Crystal record: InGa5N3As3 (P3m1)

InGa5N3As3 was derived from InGa5N3P3 (P3m1; itself made from GaN by substitution) by replacing P by As.

Method
PBEsol: plane-wave DFT (VASP), gave the structure
PET-OMAD-S: machine-learned potential, relaxed for itself

Computing times, on virtual CPUs of a shared server
Method | k-points | One run
PBEsol (VASP) | 11×11×2 | 2.9 min on 6 CPUs
PET-OMAD-S | n/a | 2.4 s on 1 CPU
One run is the wall time to compute the 12-atom cell from scratch, at fixed geometry with those k-points, plus any analysis of its bands, orbitals and charges, which differs between methods.

The density of states is a broadened average over interpolated bands, and can be 20% or more from the value at the Fermi level itself. In a related crystal, the density of states within 0.4 eV of E_F still moved on a denser k-mesh.

Structure
data_InGa5N3As3
_symmetry_space_group_name_H-M 'P3m1'
_symmetry_Int_Tables_number 156
_cell_length_a 3.589
_cell_length_b 3.589
_cell_length_c 18.628
_cell_angle_alpha 90
_cell_angle_beta 90
_cell_angle_gamma 120
loop_
_atom_site_label
_atom_site_fract_x
_atom_site_fract_y
_atom_site_fract_z
N1 0.3333 0.6667 0.3035
N2 0.3333 0.6667 0.6267
N3 0.3333 0.6667 0.9497
As1 0 0 0.1089
As2 0 0 0.463
As3 0 0 0.7858
Ga1 0 0 0.3304
Ga2 0.3333 0.6667 0.5221
Ga3 0 0 0.6533
Ga4 0.3333 0.6667 0.8444
Ga5 0 0 0.9741
In1 0.3333 0.6667 0.188

Stability
At 0 K, PET-OMAD-S finds no imaginary vibration in a supercell of 48 atoms.

Properties
Property | PBEsol | PET-OMAD-S
Formation energy (eV/atom) | −0.015 | −0.021
Volume per atom (Å³) | 17.32 | 17.32
Bulk modulus (GPa) | n/a | 88
Density of states within 0.4 eV of E_F (states/eV per atom) | 0.20 | n/a

It has no band gap in PBEsol.